Relaxed structures: InScGa2O6

In InScGa2O6, one Sc atom in 4 was replaced by Al or Ge. All runs used one cell of 40 atoms, in which the atoms and the lattice relaxed.

InScGa2O6 (R3), relaxed in r2SCAN:
{"group": "R3", "cell": {"a": 5.183, "c": 14.038}, "sites": [["Ga", "3a", 0, 0, 0.3515], ["Ga", "3a", 0, 0, 0.65], ["In", "3a", 0, 0, 0.8624], ["O", "9b", 0.0225, 0.6377, 0.92], ["O", "9b", 0.0338, 0.3554, 0.4116], ["Sc", "3a", 0, 0, 0.1414]]}

InScGa2O6 (R3), relaxed in r2SCAN+rVV10:
{"group": "R3", "cell": {"a": 5.173, "c": 13.991}, "sites": [["Ga", "3a", 0, 0, 0.3516], ["Ga", "3a", 0, 0, 0.65], ["In", "3a", 0, 0, 0.8626], ["O", "9b", 0.0224, 0.6374, 0.9199], ["O", "9b", 0.034, 0.3555, 0.4117], ["Sc", "3a", 0, 0, 0.1413]]}

Al substituting for Sc in InScGa2O6 (R3), 1 in 4, relaxed in r2SCAN:
{"group": "R3", "cell": {"a": 10.314, "c": 13.914}, "sites": [["Al", "3a", 0, 0, 0.1454], ["Ga", "3a", 0, 0, 0.3496], ["Ga", "3a", 0, 0, 0.6492], ["Ga", "9b", 0.1659, 0.3348, 0.982], ["Ga", "9b", 0.1694, 0.3389, 0.6876], ["In", "3a", 0, 0, 0.8635], ["In", "9b", 0.0037, 0.5034, 0.8618], ["O", "9b", 0.0025, 0.3497, 0.7428], ["O", "9b", 0.0086, 0.8502, 0.7461], ["O", "9b", 0.0092, 0.841, 0.083], ["O", "9b", 0.0234, 0.1775, 0.5859], ["O", "9b", 0.0278, 0.6784, 0.5892], ["O", "9b", 0.1506, 0.4736, 0.5857], ["O", "9b", 0.1508, 0.0164, 0.2477], ["O", "9b", 0.1711, 0.6844, 0.0767], ["Sc", "9b", 0.0005, 0.4996, 0.1421]]}

Al substituting for Sc in InScGa2O6 (R3), 1 in 4, relaxed in PBEsol:
{"group": "R3", "cell": {"a": 10.324, "c": 13.898}, "sites": [["Al", "3a", 0, 0, 0.1456], ["Ga", "3a", 0, 0, 0.3501], ["Ga", "3a", 0, 0, 0.6495], ["Ga", "9b", 0.166, 0.3343, 0.9823], ["Ga", "9b", 0.1692, 0.3386, 0.6879], ["In", "3a", 0, 0, 0.8641], ["In", "9b", 0.0034, 0.503, 0.8625], ["O", "9b", 0.0017, 0.349, 0.7429], ["O", "9b", 0.0077, 0.8497, 0.7461], ["O", "9b", 0.0101, 0.8411, 0.0825], ["O", "9b", 0.0245, 0.178, 0.5857], ["O", "9b", 0.0284, 0.6789, 0.5886], ["O", "9b", 0.1504, 0.4729, 0.5853], ["O", "9b", 0.1508, 0.0168, 0.2474], ["O", "9b", 0.1705, 0.6839, 0.0769], ["Sc", "9b", 0.0004, 0.4998, 0.1421]]}

Al substituting for Sc in InScGa2O6 (R3), 1 in 4, relaxed in r2SCAN+rVV10:
{"group": "R3", "cell": {"a": 10.295, "c": 13.865}, "sites": [["Al", "3a", 0, 0, 0.1454], ["Ga", "3a", 0, 0, 0.3498], ["Ga", "3a", 0, 0, 0.6494], ["Ga", "9b", 0.1659, 0.3346, 0.982], ["Ga", "9b", 0.1693, 0.3389, 0.6877], ["In", "3a", 0, 0, 0.8639], ["In", "9b", 0.0037, 0.5032, 0.8621], ["O", "9b", 0.0025, 0.3497, 0.7428], ["O", "9b", 0.0088, 0.8503, 0.7462], ["O", "9b", 0.0095, 0.8411, 0.0827], ["O", "9b", 0.0236, 0.1775, 0.586], ["O", "9b", 0.0278, 0.6785, 0.5891], ["O", "9b", 0.1504, 0.4733, 0.5856], ["O", "9b", 0.151, 0.0168, 0.2475], ["O", "9b", 0.1712, 0.6845, 0.0768], ["Sc", "9b", 0.0004, 0.4997, 0.1421]]}

Ge substituting for Sc in InScGa2O6 (R3), 1 in 4, relaxed in r2SCAN:
{"group": "R3", "cell": {"a": 10.38, "c": 13.973}, "sites": [["Ga", "3a", 0, 0, 0.3526], ["Ga", "3a", 0, 0, 0.6501], ["Ga", "9b", 0.1658, 0.3364, 0.9808], ["Ga", "9b", 0.1661, 0.3358, 0.6857], ["Ge", "3a", 0, 0, 0.1441], ["In", "3a", 0, 0, 0.8646], ["In", "9b", 0.1651, 0.8306, 0.1965], ["O", "9b", 0.002, 0.35, 0.7425], ["O", "9b", 0.0069, 0.8395, 0.0839], ["O", "9b", 0.0078, 0.8501, 0.7457], ["O", "9b", 0.0268, 0.1778, 0.5858], ["O", "9b", 0.029, 0.6775, 0.5895], ["O", "9b", 0.149, 0.0123, 0.2486], ["O", "9b", 0.1498, 0.4729, 0.5857], ["O", "9b", 0.1703, 0.6842, 0.0767], ["Sc", "9b", 0.1666, 0.3346, 0.4747]]}

Ge substituting for Sc in InScGa2O6 (R3), 1 in 4, relaxed in PBEsol:
{"group": "R3", "cell": {"a": 10.388, "c": 13.961}, "sites": [["Ga", "3a", 0, 0, 0.3532], ["Ga", "3a", 0, 0, 0.6503], ["Ga", "9b", 0.1658, 0.3354, 0.686], ["Ga", "9b", 0.166, 0.3359, 0.981], ["Ge", "3a", 0, 0, 0.1445], ["In", "3a", 0, 0, 0.8653], ["In", "9b", 0.1653, 0.8303, 0.1969], ["O", "9b", 0.0012, 0.3496, 0.7428], ["O", "9b", 0.0071, 0.8498, 0.7459], ["O", "9b", 0.0078, 0.8394, 0.0834], ["O", "9b", 0.0277, 0.1782, 0.5855], ["O", "9b", 0.0297, 0.6783, 0.589], ["O", "9b", 0.1487, 0.0123, 0.2483], ["O", "9b", 0.1494, 0.4722, 0.5854], ["O", "9b", 0.1693, 0.6834, 0.0766], ["Sc", "9b", 0.1668, 0.3348, 0.4747]]}

Ge substituting for Sc in InScGa2O6 (R3), 1 in 4, relaxed in r2SCAN+rVV10:
{"group": "R3", "cell": {"a": 10.36, "c": 13.921}, "sites": [["Ga", "3a", 0, 0, 0.3528], ["Ga", "3a", 0, 0, 0.6502], ["Ga", "9b", 0.1659, 0.3362, 0.9808], ["Ga", "9b", 0.1661, 0.3358, 0.686], ["Ge", "3a", 0, 0, 0.1441], ["In", "3a", 0, 0, 0.8651], ["In", "9b", 0.1652, 0.8307, 0.1968], ["O", "9b", 0.002, 0.3501, 0.7426], ["O", "9b", 0.0072, 0.8395, 0.0835], ["O", "9b", 0.0081, 0.8504, 0.7459], ["O", "9b", 0.0271, 0.1778, 0.5858], ["O", "9b", 0.0291, 0.6776, 0.5893], ["O", "9b", 0.149, 0.0127, 0.2483], ["O", "9b", 0.1495, 0.4727, 0.5856], ["O", "9b", 0.1703, 0.6842, 0.0766], ["Sc", "9b", 0.1667, 0.3346, 0.4747]]}
